Relaxed structures: SrN6

In SrN6, one N atom in 36 (3-fold site) was replaced by O, Si or S. All runs used one cell of 42 atoms, in which the atoms and the lattice relaxed.

O substituting for N (3-fold site) in SrN6 (Fddd), 1 in 36, spin-polarized, relaxed in r2SCAN:
42
Lattice="0.0025 5.7574 -5.88 0.0126 5.7977 5.9187 9.1596 5.7895 0.0271" pbc="T T T"
N 0.877 4.986 -4.449
N 2.405 7.884 -4.379
N 6.766 9.39 -4.403
N 9.151 11.541 -4.391
N 8.264 12.306 -4.391
Sr 4.576 8.685 -2.954
N 2.164 5.03 -1.471
N 3.043 5.803 -1.453
N 6.729 7.92 -1.465
N 1.536 8.682 -1.457
N 8.511 9.439 -1.463
N 2.418 9.45 -1.493
N 5.224 10.812 -1.453
N 3.922 6.576 -1.411
N 0.652 7.913 -1.449
N 7.62 8.679 -1.449
N 6.115 11.572 -1.439
N 7.005 12.332 -1.397
Sr 0.019 5.762 0.002
Sr 6.075 5.781 0.029
Sr 3.056 11.558 0.02
O 3.981 4.943 1.372
N 1.52 2.895 1.49
N 0.637 3.664 1.51
N 2.268 6.45 1.493
N 5.487 7.905 1.541
N 4.582 8.646 1.499
N 3.669 9.38 1.483
N 6.999 10.802 1.481
N 6.104 11.556 1.507
N 5.208 12.31 1.504
N 7.669 14.428 1.52
N 8.559 13.668 1.553
N 3.239 5.903 1.878
Sr 1.534 8.685 2.993
Sr 7.639 8.69 2.988
N 5.47 9.476 4.42
N 0.883 6.56 4.452
N 3.685 7.963 4.473
N 4.577 8.719 4.46
N 8.264 10.828 4.481
N 9.153 11.589 4.466

O substituting for N (3-fold site) in SrN6 (Fddd), 1 in 36, spin-polarized, relaxed in PBEsol:
42
Lattice="0.007 5.7223 -5.8419 0.0082 5.7574 5.8754 9.127 5.7519 0.0176" pbc="T T T"
N 0.896 4.961 -4.412
N 2.418 7.837 -4.361
N 6.721 9.333 -4.385
N 9.122 11.47 -4.368
N 8.221 12.226 -4.369
Sr 4.562 8.625 -2.936
N 2.142 4.998 -1.467
N 3.035 5.762 -1.456
N 6.693 7.868 -1.458
N 2.429 9.382 -1.481
N 8.5 9.374 -1.452
N 5.191 10.74 -1.454
N 3.927 6.528 -1.421
N 0.636 7.86 -1.439
N 1.533 8.621 -1.446
N 7.596 8.621 -1.441
N 6.096 11.492 -1.443
N 6.999 12.245 -1.405
Sr 0.024 5.726 0.005
Sr 6.057 5.744 0.016
Sr 3.046 11.483 0.013
O 3.961 4.916 1.354
N 1.514 2.875 1.474
N 0.617 3.636 1.496
N 2.242 6.422 1.493
N 5.476 7.853 1.514
N 4.562 8.591 1.476
N 3.64 9.321 1.463
N 6.992 10.734 1.47
N 6.084 11.482 1.492
N 5.175 12.23 1.488
N 8.538 13.587 1.522
N 7.634 14.339 1.492
N 3.24 5.885 1.846
Sr 1.527 8.625 2.967
Sr 7.609 8.63 2.957
N 0.89 6.513 4.415
N 3.654 7.906 4.441
N 4.56 8.655 4.427
N 5.466 9.404 4.388
N 8.214 10.755 4.435
N 9.115 11.51 4.42

Si substituting for N (3-fold site) in SrN6 (Fddd), 1 in 36, spin-polarized, relaxed in r2SCAN:
42
Lattice="-0.1086 5.7983 -6.0554 0.0448 5.7259 5.9836 9.2546 5.7121 0.0822" pbc="T T T"
N 0.873 5.027 -4.551
N -0.037 5.763 -4.592
N 8.31 12.214 -4.576
N 2.422 8.015 -4.502
N 6.606 9.4 -4.382
Sr 4.589 8.426 -2.846
N 0.501 7.882 -1.74
N 1.441 8.562 -1.585
N 6.986 12.155 -1.556
N 2.112 4.987 -1.528
N 3.082 5.639 -1.485
N 6.831 7.73 -1.521
N 7.706 8.508 -1.501
N 8.581 9.285 -1.507
N 4.051 6.295 -1.428
N 2.391 9.233 -1.444
N 6.152 11.343 -1.427
N 5.314 10.534 -1.282
Sr 3.057 11.486 -0.065
Sr 9.14 11.478 -0.083
Sr 6.255 5.654 0.016
N 1.875 7.061 0.839
N 0.696 3.674 1.44
N 2.687 6.406 1.421
N 1.612 2.943 1.485
N 5.578 7.844 1.478
N 4.696 8.621 1.509
N 7.057 10.704 1.514
N 6.147 11.44 1.51
N 5.239 12.181 1.477
N 8.422 13.59 1.53
N 3.803 9.372 1.569
N 7.541 14.355 1.551
Si 3.783 5.593 2.344
Sr 7.756 8.548 2.973
Sr 1.568 8.585 2.967
N 0.09 5.675 4.444
N 0.991 6.426 4.451
N 5.684 9.253 4.529
N 8.445 10.637 4.542
N 3.749 7.932 4.625
N 4.712 8.594 4.59

Si substituting for N (3-fold site) in SrN6 (Fddd), 1 in 36, spin-polarized, relaxed in PBEsol:
42
Lattice="-0.1245 5.7373 -5.9946 0.0551 5.6791 5.9363 9.2254 5.6543 0.1084" pbc="T T T"
N -0.055 5.702 -4.551
N 0.872 4.977 -4.515
N 2.439 7.959 -4.455
N 8.246 12.082 -4.502
N 6.553 9.288 -4.335
Sr 4.563 8.351 -2.803
N 0.487 7.828 -1.701
N 1.441 8.5 -1.555
N 2.081 4.947 -1.532
N 3.064 5.585 -1.466
N 6.774 7.671 -1.456
N 8.564 9.195 -1.468
N 6.991 12.049 -1.502
N 4.045 6.231 -1.387
N 7.67 8.433 -1.45
N 2.403 9.165 -1.421
N 6.139 11.245 -1.39
N 5.279 10.45 -1.264
Sr 3.042 11.391 -0.056
Sr 6.225 5.589 0.034
Sr 9.116 11.366 -0.048
N 1.862 6.952 0.859
N 0.689 3.645 1.421
N 1.626 2.933 1.471
N 2.701 6.335 1.451
N 5.521 7.7 1.539
N 4.661 8.513 1.525
N 7.029 10.568 1.512
N 6.115 11.308 1.522
N 5.201 12.049 1.502
N 3.779 9.285 1.552
N 8.402 13.442 1.559
N 7.509 14.201 1.566
Si 3.846 5.603 2.408
Sr 1.563 8.502 2.941
Sr 7.74 8.462 2.973
N 0.096 5.631 4.394
N 1.014 6.369 4.41
N 5.687 9.164 4.509
N 8.404 10.549 4.508
N 3.718 7.875 4.585
N 4.697 8.524 4.563

S substituting for N (3-fold site) in SrN6 (Fddd), 1 in 36, spin-polarized, relaxed in r2SCAN:
42
Lattice="0.0205 5.865 -6.006 -0.0233 5.798 5.9418 9.2087 5.8292 -0.0659" pbc="T T T"
N 0.034 5.813 -4.578
N 8.382 12.437 -4.617
N 6.84 9.522 -4.501
N 2.32 7.857 -4.402
Sr 4.656 8.67 -2.92
N 2.06 5.277 -1.669
N 3.036 5.922 -1.637
N 4.016 6.556 -1.57
N 8.594 9.531 -1.552
N 5.233 10.917 -1.569
N 6.138 11.662 -1.6
N 7.042 12.406 -1.605
N 6.832 7.99 -1.52
N 0.575 8.067 -1.453
N 1.514 8.766 -1.467
N 7.714 8.76 -1.523
N 2.453 9.467 -1.502
Sr 6.242 5.813 -0.099
Sr 3.075 11.662 -0.082
Sr 9.176 11.672 -0.092
S 3.762 4.731 1.086
N 0.869 10.816 1.306
N 7.011 10.852 1.348
N 2.121 6.811 1.366
N 5.501 7.948 1.422
N 4.617 8.719 1.433
N 6.132 11.627 1.383
N 5.253 12.403 1.391
N 1.461 2.808 1.55
N 0.64 3.646 1.52
N 3.727 9.48 1.467
N 8.552 13.744 1.504
N 7.683 14.532 1.456
N 3.045 6.184 1.708
Sr 7.679 8.709 2.888
Sr 1.513 8.836 2.996
N 8.335 10.916 4.311
N 0.028 5.834 4.367
N 0.932 6.581 4.383
N 4.625 8.738 4.43
N 5.559 9.444 4.368
N 3.686 8.039 4.479

S substituting for N (3-fold site) in SrN6 (Fddd), 1 in 36, spin-polarized, relaxed in PBEsol:
42
Lattice="0.0122 5.8287 -5.9635 -0.0257 5.7554 5.8932 9.1697 5.7814 -0.0643" pbc="T T T"
N 8.325 12.356 -4.585
N 0.031 5.789 -4.535
N 6.774 9.46 -4.472
N 2.331 7.82 -4.391
Sr 4.626 8.605 -2.898
N 2.044 5.227 -1.634
N 3.027 5.87 -1.615
N 4.017 6.5 -1.558
N 5.188 10.839 -1.569
N 6.105 11.577 -1.601
N 7.023 12.313 -1.609
N 6.778 7.931 -1.506
N 0.553 8.005 -1.458
N 1.501 8.7 -1.464
N 7.674 8.693 -1.508
N 2.451 9.396 -1.492
N 8.569 9.454 -1.532
Sr 6.21 5.77 -0.096
Sr 3.054 11.58 -0.089
Sr 9.131 11.59 -0.094
S 3.748 4.692 1.081
N 0.879 10.758 1.317
N 6.993 10.776 1.344
N 2.086 6.762 1.358
N 5.485 7.887 1.408
N 4.589 8.652 1.414
N 3.687 9.407 1.441
N 6.098 11.54 1.377
N 5.204 12.306 1.385
N 7.631 14.437 1.433
N 1.467 2.8 1.524
N 0.633 3.633 1.499
N 8.516 13.66 1.475
N 3.028 6.135 1.677
Sr 7.644 8.644 2.862
Sr 1.501 8.768 2.967
N 0.023 5.788 4.332
N 0.938 6.529 4.346
N 5.546 9.368 4.344
N 8.278 10.829 4.276
N 3.652 7.971 4.439
N 4.601 8.666 4.398
